Relaxed structures: MgCu2GeTe4

The Mg and Ge atoms of MgCu2GeTe4 were arranged in different patterns on the sites that they share. All patterns used one cell of 16 atoms with 4 of these sites, and the atoms and the lattice relaxed.

MgCu2GeTe4 (Fmm2), relaxed in r2SCAN (VASP):
{"group": "Fmm2", "cell": {"a": 8.717, "b": 8.719, "c": 11.967}, "sites": [["Cu", "8b", 0.25, 0.25, 0.2501], ["Ge", "4a", 0, 0, 0.4999], ["Mg", "4a", 0, 0, 0.0001], ["Te", "8c", 0, 0.238, 0.636], ["Te", "8d", 0.2381, 0, 0.3639]]}

MgCu2GeTe4 (Fmm2), relaxed in PBEsol (VASP):
{"group": "Fmm2", "cell": {"a": 8.679, "b": 8.681, "c": 11.848}, "sites": [["Cu", "8b", 0.25, 0.25, 0.25], ["Ge", "4a", 0, 0, 0.5], ["Mg", "4a", 0, 0, 0], ["Te", "8c", 0, 0.2381, 0.638], ["Te", "8d", 0.2381, 0, 0.362]]}

MgCu2GeTe4 (Pmm2), relaxed in r2SCAN (VASP):
{"group": "Pmm2", "cell": {"a": 4.374, "b": 8.699, "c": 6.004}, "sites": [["Cu", "2h", 0.5, 0.2573, 0.4994], ["Ge", "1b", 0, 0.5, 0.9849], ["Mg", "1a", 0, 0, 0.0184], ["Te", "1c", 0.5, 0, 0.2901], ["Te", "1d", 0.5, 0.5, 0.2568], ["Te", "2g", 0, 0.2581, 0.7255]]}

MgCu2GeTe4 (Pmm2), relaxed in PBEsol (VASP):
{"group": "Pmm2", "cell": {"a": 4.351, "b": 8.653, "c": 5.951}, "sites": [["Cu", "2h", 0.5, 0.2583, 0.4998], ["Ge", "1b", 0, 0.5, 0.9856], ["Mg", "1a", 0, 0, 0.0176], ["Te", "1c", 0.5, 0, 0.2947], ["Te", "1d", 0.5, 0.5, 0.2589], ["Te", "2g", 0, 0.2577, 0.7218]]}

MgCu2GeTe4 (Amm2), relaxed in PBEsol (VASP):
{"group": "Amm2", "cell": {"a": 4.368, "b": 8.6, "c": 11.967}, "sites": [["Cu", "4e", 0.5, 0.2455, 0.2502], ["Ge", "2a", 0, 0, 0.496], ["Mg", "2a", 0, 0, 0.0057], ["Te", "2b", 0.5, 0, 0.1354], ["Te", "2b", 0.5, 0, 0.6401], ["Te", "4d", 0, 0.2472, 0.3613]]}
